HfTi3AuZn (Cm)

This crystal was derived from Hf4AuZn (C2/m; itself made from Hf2Au by substitution) by replacing 75% of the Hf by Ti in an ordered pattern.

Method
The geometry is from PBEsol (Quantum ESPRESSO, 45 Ry cutoff) under symmetry constraints. Values from the machine-learned potential PET-OMat-S follow a separate relaxation.

Computing times, on virtual CPUs of a shared server
Method | k-points | One run
PBEsol (Quantum ESPRESSO) | 12×12×6 | 2.4 min on 16 CPUs
PET-OMat-S | n/a | under 1 s on 1 CPU
One run is the wall time to compute the 6-atom cell from scratch, at fixed geometry with those k-points, plus any analysis of its bands, orbitals and charges, which differs between methods.

The density of states is a broadened average over interpolated bands, and can be 20% or more from the value at the Fermi level itself.

Structure
{"space_group": "Cm (No. 8)", "abc_angstrom": [11.227, 3.063, 6.141], "angles": [90, 105.48, 90], "sites": [["Zn", "2a", 0.9986, 0, 0.4736], ["Hf", "2a", 0.3413, 0, 0.6741], ["Ti", "2a", 0.6556, 0, 0.82], ["Ti", "2a", 0.3255, 0, 0.1615], ["Ti", "2a", 0.6681, 0, 0.3438], ["Au", "2a", 0.0109, 0, 0.027]]}

Properties
Method | Formation energy (eV/atom) | Volume per atom (Å³) | Bulk modulus (GPa) | Density of states within 0.4 eV of E_F (states/eV per atom)
PBEsol | −0.274 | 16.96 | n/a | 0.74
PET-OMat-S | −0.272 | 17.72 | 116 | n/a

It has no band gap in PBEsol.

Stability
At 0 K, PET-OMat-S finds no imaginary vibration in a supercell of 12 atoms. Its PBEsol energy of mixing from Hf4AuZn and Ti4AuZn in the C2/m structure is +16 meV/atom.